Hexagonal Ta2AsP from first principles

The starting structure is that of TaP (P-6m2), with 1/2 of the P replaced by As in one ordered arrangement.

Method
Structure relaxed by PBEsol in a DFT program. Relaxed separately: the machine-learned potential PET-MAD-S 1.6 and r2SCAN.

Computing times, on virtual CPUs of a shared Intel Xeon (Granite Rapids) server
Method | k-points | One run
PBEsol | 12×12×5 | 29 s on 1 CPU
r2SCAN | 12×12×5 | 34 s on 1 CPU
PET-MAD-S 1.6 | n/a | under 1 s on 1 CPU
One run is the wall time to compute the 4-atom cell from scratch, at fixed geometry with those k-points, plus any analysis of its bands, orbitals and charges, which differs between methods.

The density of states is a broadened average over interpolated bands, and can be 20% or more from the value at the Fermi level itself. The formation energy's elemental references include orthorhombic P.

Structure
data_Ta2AsP
_symmetry_space_group_name_H-M 'P-6m2'
_symmetry_Int_Tables_number 187
_cell_length_a 3.324
_cell_length_b 3.324
_cell_length_c 6.78
_cell_angle_alpha 90
_cell_angle_beta 90
_cell_angle_gamma 120
loop_
_atom_site_label
_atom_site_fract_x
_atom_site_fract_y
_atom_site_fract_z
P1 0 0 0
As1 0 0 0.5
Ta1 0.6667 0.3333 0.2399

Properties
Formation energy (eV/atom): PBEsol gives −0.819, PET-MAD-S 1.6 gives −0.824, r2SCAN gives −0.827
Volume per atom (Å³): PBEsol gives 16.22, PET-MAD-S 1.6 gives 16.52, r2SCAN gives 16.55
Bulk modulus (GPa): PBEsol gives 201, PET-MAD-S 1.6 gives 164
Density of states at E_F (states/eV per atom): PBEsol gives 0.16, r2SCAN gives 0.15
Shear modulus (GPa): PBEsol gives 126, PET-MAD-S 1.6 gives 105
Debye temperature from elasticity (K): PBEsol gives 423, PET-MAD-S 1.6 gives 387
Highest phonon at Γ (cm⁻¹): PBEsol gives 381, PET-MAD-S 1.6 gives 388

It has no band gap in PBEsol, and the states at the Fermi level are mainly Ta d.

Stability
At 0 K, PBEsol finds no imaginary vibration at the zone centre.